Relaxed structures: Cd3ZnO4

One point defect at a time was put into Cd3ZnO4: Zn-on-Cd antisite (site 1 of 2); Cd vacancy (site 2 of 2). The perfect cell has 32 atoms. Its lattice was held, and the atoms relaxed.

Cd3ZnO4 (Cmmm), relaxed in r2SCAN+D4:
{"group": "Cmmm", "cell": {"a": 6.507, "b": 9.137, "c": 3.268}, "sites": [["Cd", "2a", 0, 0, 0], ["Cd", "4f", 0.25, 0.25, 0.5], ["O", "4h", 0.2427, 0.5, 0.5], ["O", "4i", 0, 0.2708, 0], ["Zn", "2b", 0, 0.5, 0]]}

A neutral Zn-on-Cd antisite (site 1 of 2) in Cd3ZnO4 (Cmmm), 32-atom cell, relaxed in r2SCAN:
{"group": "Fmmm", "cell": {"a": 6.56, "b": 13.058, "c": 18.317}, "sites": [["Cd", "4b", 0, 0, 0.5], ["Cd", "8c", 0, 0.25, 0.25], ["Cd", "32p", 0.2491, 0.1239, 0.1242], ["O", "8i", 0, 0, 0.1406], ["O", "8i", 0, 0, 0.3621], ["O", "16k", 0.25, 0.1261, 0.25], ["O", "16m", 0, 0.2478, 0.3918], ["O", "16o", 0.2238, 0.1121, 0], ["Zn", "4a", 0, 0, 0], ["Zn", "8h", 0, 0.2292, 0], ["Zn", "8i", 0, 0, 0.2504]]}

A neutral Zn-on-Cd antisite (site 1 of 2) in Cd3ZnO4 (Cmmm), 32-atom cell, relaxed in PBEsol:
{"group": "Fmmm", "cell": {"a": 6.54, "b": 13.012, "c": 18.295}, "sites": [["Cd", "4b", 0, 0, 0.5], ["Cd", "8c", 0, 0.25, 0.25], ["Cd", "32p", 0.249, 0.124, 0.1242], ["O", "8i", 0, 0, 0.1411], ["O", "8i", 0, 0, 0.3614], ["O", "16k", 0.25, 0.1264, 0.25], ["O", "16m", 0, 0.2476, 0.3923], ["O", "16o", 0.2243, 0.1119, 0], ["Zn", "4a", 0, 0, 0], ["Zn", "8h", 0, 0.2303, 0], ["Zn", "8i", 0, 0, 0.2505]]}

A neutral Zn-on-Cd antisite (site 1 of 2) in Cd3ZnO4 (Cmmm), 32-atom cell, relaxed in r2SCAN+D4:
{"group": "Fmmm", "cell": {"a": 6.535, "b": 13.013, "c": 18.275}, "sites": [["Cd", "4b", 0, 0, 0.5], ["Cd", "8c", 0, 0.25, 0.25], ["Cd", "32p", 0.249, 0.1239, 0.1242], ["O", "8i", 0, 0, 0.1401], ["O", "8i", 0, 0, 0.3623], ["O", "16k", 0.25, 0.1255, 0.25], ["O", "16m", 0, 0.2478, 0.3914], ["O", "16o", 0.2243, 0.1128, 0], ["Zn", "4a", 0, 0, 0], ["Zn", "8h", 0, 0.2303, 0], ["Zn", "8i", 0, 0, 0.2504]]}

A neutral Cd vacancy (site 2 of 2) in Cd3ZnO4 (Cmmm), 32-atom cell, spin-polarized, relaxed in r2SCAN:
{"group": "C2/m", "cell": {"a": 13.058, "b": 6.56, "c": 11.247, "beta": 125.48}, "sites": [["Cd", "2a", 0, 0, 0], ["Cd", "2c", 0, 0, 0.5], ["Cd", "2d", 0, 0.5, 0.5], ["Cd", "4i", 0.2402, 0.5, 0.998], ["Cd", "4i", 0.248, 0, 0.4954], ["Cd", "8j", 0.0007, 0.2555, 0.7619], ["O", "4i", 0.114, 0.5, 0.746], ["O", "4i", 0.1244, 0, 0.249], ["O", "4i", 0.1276, 0, 0.7501], ["O", "4i", 0.1398, 0.5, 0.2617], ["O", "8j", 0.1373, 0.2512, 0.5264], ["O", "8j", 0.1443, 0.2326, 0.0256], ["Zn", "8j", 0.245, 0.2691, 0.2454]]}

A neutral Cd vacancy (site 2 of 2) in Cd3ZnO4 (Cmmm), 32-atom cell, spin-polarized, relaxed in PBEsol (doubtful):
{"group": "C2/m", "cell": {"a": 13.012, "b": 6.54, "c": 11.225, "beta": 125.42}, "sites": [["Cd", "2a", 0, 0, 0], ["Cd", "2b", 0, 0.5, 0], ["Cd", "2c", 0, 0, 0.5], ["Cd", "4i", 0.2426, 0.5, 0.5022], ["Cd", "4i", 0.2473, 0, 0.9953], ["Cd", "8j", 0.2387, 0.2552, 0.7378], ["O", "4i", 0.1232, 0.5, 0.7627], ["O", "4i", 0.1232, 0.5, 0.25], ["O", "4i", 0.1259, 0, 0.7496], ["O", "4i", 0.1327, 0, 0.2454], ["O", "8j", 0.1092, 0.2489, 0.9708], ["O", "8j", 0.118, 0.2325, 0.473], ["Zn", "8j", 0.0004, 0.2694, 0.7453]]}

A neutral Cd vacancy (site 2 of 2) in Cd3ZnO4 (Cmmm), 32-atom cell, spin-polarized, relaxed in r2SCAN+D4:
{"group": "C2/m", "cell": {"a": 13.013, "b": 6.535, "c": 11.217, "beta": 125.45}, "sites": [["Cd", "2b", 0, 0.5, 0], ["Cd", "2c", 0, 0, 0.5], ["Cd", "2d", 0, 0.5, 0.5], ["Cd", "4i", 0.2418, 0, 0.0016], ["Cd", "4i", 0.2477, 0.5, 0.4958], ["Cd", "8j", 0.239, 0.2442, 0.2384], ["O", "4i", 0.1214, 0, 0.2612], ["O", "4i", 0.1225, 0, 0.75], ["O", "4i", 0.1229, 0.5, 0.2492], ["O", "4i", 0.1298, 0.5, 0.7463], ["O", "8j", 0.1119, 0.251, 0.4754], ["O", "8j", 0.119, 0.267, 0.9758], ["Zn", "8j", 0.0003, 0.2332, 0.2454]]}
